Tetragonal Ni4Au3 from first principles

This crystal was modelled from Ni4Cu3 (I4/mmm) by replacing Cu by Ag, then replacing Ag by Au.

The geometry is from PBEsol (420 eV cutoff) under symmetry constraints. Single-point runs followed with the hybrid HSE06. Values from the machine-learned potential PET-OMat-S and r2SCAN follow a separate relaxation.

Computing times, on virtual CPUs of a shared AMD EPYC server
Method | k-points | One run
PBEsol | 12×12×12 | 2.6 min on 1 CPU
r2SCAN | 12×12×12 | 1.7 min on 2 CPUs
HSE06 | 10×10×10 | 82 s on 16 CPUs
PET-OMat-S | n/a | under 1 s on 1 CPU
PBEsol+DMFT (w2dynamics) | 12×12×12 | not given
One run is the wall time to compute the 7-atom cell from scratch, at fixed geometry with those k-points, plus any analysis of its bands, orbitals and charges, which differs between methods. DMFT's k-points and times are for primitive cells, which can have fewer atoms, and one run covers its bands and all the iterations of its loop.

HSE06 tends to make a metal's bands too wide and its moments too large, so a GGA is often nearer to measurement. The density of states is a broadened average over interpolated bands, and can be 20% or more from the value at the Fermi level itself. Bulk Ni4Au3 was computed with parallel spins. At its relaxed geometry under PBEsol, the lower of two antiparallel starts ends within 15 meV per magnetic atom, so the true order is left open.

data_Ni4Au3
_symmetry_space_group_name_H-M 'I4/mmm'
_symmetry_Int_Tables_number 139
_cell_length_a 2.767
_cell_length_b 2.767
_cell_length_c 24.264
_cell_angle_alpha 90
_cell_angle_beta 90
_cell_angle_gamma 90
loop_
_atom_site_label
_atom_site_fract_x
_atom_site_fract_y
_atom_site_fract_z
Ni1 0 0 0.1305
Ni2 0 0 0.4257
Au1 0 0 0
Au2 0 0 0.2953

Property | Method and value
Formation energy (eV/atom) | PBEsol gives 0.092, PET-OMat-S gives 0.081
Spin moment per atom (μB) | PBEsol gives 0.29, HSE06 gives 0.41, r2SCAN gives 0.39
Volume per atom (Å³) | PBEsol gives 13.26, PET-OMat-S gives 13.83
Bulk modulus (GPa) | PET-OMat-S gives 162
Density of states at E_F (states/eV per atom) | PBEsol gives 1.23, HSE06 gives 0.27, r2SCAN gives 0.78

It has no band gap in PBEsol, and the states at the Fermi level are mainly Ni d. It has none in HSE06 either. The force field EAM has no result, as it relaxes the crystal to another structure. Dynamical mean-field theory (PBEsol+DMFT in w2dynamics; U = 8.5 eV and J = 0.93 eV on Ni d) describes the paramagnet at 600 K. Such results depend on U and J. The paramagnet is a Fermi liquid. It has a mass enhancement of 2.6 and no large unscreened d moment.

At 0 K, r2SCAN finds no imaginary vibration at the zone centre. In PBEsol it is unstable against its elements.